Relaxed structures: Ba2AgSb

Films of Ba2AgSb with (110) faces were cut to different thicknesses. Each has the bulk's composition, and bare surfaces. Indices refer to the conventional cell of the ordered crystal (Fm-3m). The in-plane lattice was held at the bulk's, and all atoms relaxed.

Ba2AgSb (Fm-3m), relaxed in PBEsol (Quantum ESPRESSO):
{"group": "Fm-3m", "cell": {"a": 8.179}, "sites": [["Ag", "4b", 0, 0, 0.5], ["Ba", "8c", 0.25, 0.25, 0.25], ["Sb", "4a", 0, 0, 0]]}

The (110) surface of Ba2AgSb (Fm-3m), 5.8 Å film, relaxed in PBEsol (Quantum ESPRESSO):
8
Lattice="5.7829 0 0 0 8.1782 0 0 0 15.9024" pbc="T T F"
Ba 0 2.082 6.491
Ba 0 6.096 6.491
Sb 2.891 4.089 6.651
Ag 2.891 0 6.767
Ag 0 4.089 9.136
Sb 0 0 9.251
Ba 2.891 2.007 9.411
Ba 2.891 6.171 9.411

The (110) surface of Ba2AgSb (Fm-3m), 8.7 Å film, relaxed in PBEsol (Quantum ESPRESSO):
12
Lattice="5.7829 0 0 0 8.1782 0 0 0 18.8048" pbc="T T F"
Ba 0 2.083 6.552
Sb 2.891 4.089 6.554
Ba 0 6.095 6.552
Ag 2.891 0 6.661
Sb 0 0 9.402
Ba 2.891 2.038 9.402
Ag 0 4.089 9.402
Ba 2.891 6.14 9.402
Ag 2.891 0 12.144
Ba 0 2.083 12.252
Sb 2.891 4.089 12.251
Ba 0 6.095 12.252

The (110) surface of Ba2AgSb (Fm-3m), 11.6 Å film, relaxed in PBEsol (Quantum ESPRESSO):
16
Lattice="5.7829 0 0 0 8.1782 0 0 0 21.7072" pbc="T T F"
Ba 0 2.083 6.525
Ba 0 6.095 6.525
Sb 2.891 4.089 6.606
Ag 2.891 0 6.715
Sb 0 0 9.333
Ag 0 4.089 9.281
Ba 2.891 2.047 9.455
Ba 2.891 6.132 9.455
Ba 0 2.042 12.253
Ba 0 6.136 12.253
Ag 2.891 0 12.426
Sb 2.891 4.089 12.374
Ag 0 4.089 14.992
Sb 0 0 15.102
Ba 2.891 2.006 15.182
Ba 2.891 6.173 15.182
